Relaxed structures: BaSrMn2O6

One point defect at a time was put into BaSrMn2O6: Mn vacancy; Ba-on-Sr antisite; Ba vacancy. The perfect cell has 40 atoms. Its lattice was held, and the atoms relaxed.

BaSrMn2O6 (P63/mmc), spin-polarized, not the ground state, relaxed in PBEsol (Quantum ESPRESSO):
{"group": "P6_3/mmc", "cell": {"a": 5.537, "c": 9.075}, "sites": [["Ba", "2a", 0, 0, 0], ["Mn", "4f", "1/3", "2/3", 0.1127], ["O", "6g", 0, 0.5, 0], ["O", "6h", 0.1846, 0.3691, 0.25], ["Sr", "2d", "1/3", "2/3", 0.75]]}

A neutral Mn vacancy in BaSrMn2O6 (P63/mmc), 40-atom cell, spin-polarized, not the ground state, relaxed in PBEsol (Quantum ESPRESSO):
39
Lattice="5.5372 0 0 -2.7686 4.7953 0 0 0 18.1491" pbc="T T T"
Ba 0 0 0.156
O 1.465 0.846 2.388
O 4.072 0.846 2.388
O 2.769 3.103 2.388
Sr 0 3.197 2.371
Mn 2.769 1.598 3.177
Ba 0 0 4.609
O -1.377 2.402 4.567
O 1.377 2.402 4.567
O 0 4.787 4.567
Mn 0 3.197 5.489
Sr 2.769 1.598 6.718
O 0 1.775 6.82
O -1.231 3.908 6.82
O 1.231 3.908 6.82
Mn 0 3.197 8.022
Ba 0 0 9.063
O -1.38 2.4 9.081
O 1.38 2.4 9.081
O 0 4.791 9.081
Mn 2.769 1.598 10.084
O 1.538 0.888 11.333
O 3.999 0.888 11.333
O 2.769 3.019 11.333
Sr 0 3.197 11.348
Mn 2.769 1.598 12.6
Ba 0 0 13.618
O -1.381 2.4 13.586
O 1.381 2.4 13.586
O 0 4.792 13.586
Mn 0 3.197 14.682
O 0 1.777 15.844
O -1.23 3.907 15.844
O 1.23 3.907 15.844
Sr 2.769 1.598 15.931
Mn 0 3.197 17.284
O -1.308 2.442 18.035
O 1.308 2.442 18.035
O 0 4.707 18.035

A neutral Ba-on-Sr antisite in BaSrMn2O6 (P63/mmc), 40-atom cell, spin-polarized, not the ground state, relaxed in PBEsol (Quantum ESPRESSO):
{"group": "P-6m2", "cell": {"a": 5.537, "c": 18.149}, "sites": [["Ba", "1a", 0, 0, 0], ["Ba", "2i", "2/3", "1/3", 0.1276], ["Ba", "2i", "2/3", "1/3", 0.3756], ["Mn", "2g", 0, 0, 0.1826], ["Mn", "2g", 0, 0, 0.3196], ["Mn", "2h", "1/3", "2/3", 0.0692], ["Mn", "2h", "1/3", "2/3", 0.4315], ["O", "3j", 0.0372, 0.5186, 0], ["O", "3k", 0.0355, 0.5178, 0.5], ["O", "6n", 0.1665, 0.3331, 0.3756], ["O", "6n", 0.1689, 0.3378, 0.1278], ["O", "6n", 0.2977, 0.1489, 0.2511], ["Sr", "1b", 0, 0, 0.5], ["Sr", "2h", "1/3", "2/3", 0.2506]]}

A neutral Ba vacancy in BaSrMn2O6 (P63/mmc), 40-atom cell, spin-polarized, not the ground state, relaxed in PBEsol (Quantum ESPRESSO):
{"group": "C2/m", "cell": {"a": 9.591, "b": 5.537, "c": 18.149, "beta": 90.0}, "sites": [["Ba", "2a", 0, 0, 0], ["Ba", "4i", 0.0001, 0, 0.2543], ["Mn", "4i", 0.1666, 0.5, 0.8047], ["Mn", "4i", 0.1667, 0.5, 0.943], ["Mn", "4i", 0.1667, 0.5, 0.4476], ["Mn", "4i", 0.1667, 0.5, 0.3089], ["O", "2b", 0, 0.5, 0], ["O", "2d", 0, 0.5, 0.5], ["O", "4e", 0.25, 0.25, 0], ["O", "4f", 0.25, 0.25, 0.5], ["O", "4i", 0.0001, 0.5, 0.2497], ["O", "4i", 0.185, 0, 0.1253], ["O", "4i", 0.1881, 0, 0.6246], ["O", "8j", 0.0925, 0.2775, 0.8747], ["O", "8j", 0.0941, 0.2822, 0.3753], ["O", "8j", 0.2499, 0.2501, 0.7502], ["Sr", "4i", 0.1666, 0.5, 0.6182], ["Sr", "4i", 0.1667, 0.5, 0.1261]]}
